Relaxed structures: SnSiO4

In SnSiO4, a fraction x of the Si atoms was replaced by Ge. Every composition used one cell of 12 atoms with 2 of these sites, and the atoms and the lattice relaxed.

Sn2SiGeO8 (P1), relaxed in PBEsol:
12
Lattice="4.5285 -2.6098 -0.0646 4.5398 2.6289 -0.0502 -0.1 0.0247 9.1455" pbc="T T T"
O 4.483 -0.42 -0.012
O 2.018 -1.153 0.496
Si 3.033 0.129 0.496
O 3.086 0.707 2.016
Sn 2.981 -0.099 3.78
O 6.02 1.298 3.835
O 4.483 -1.139 4.496
Sn 5.975 -0.088 5.213
O 2.95 1.292 5.153
O 5.889 0.785 6.951
Ge 5.944 0.168 8.584
O 2.469 1.38 8.668
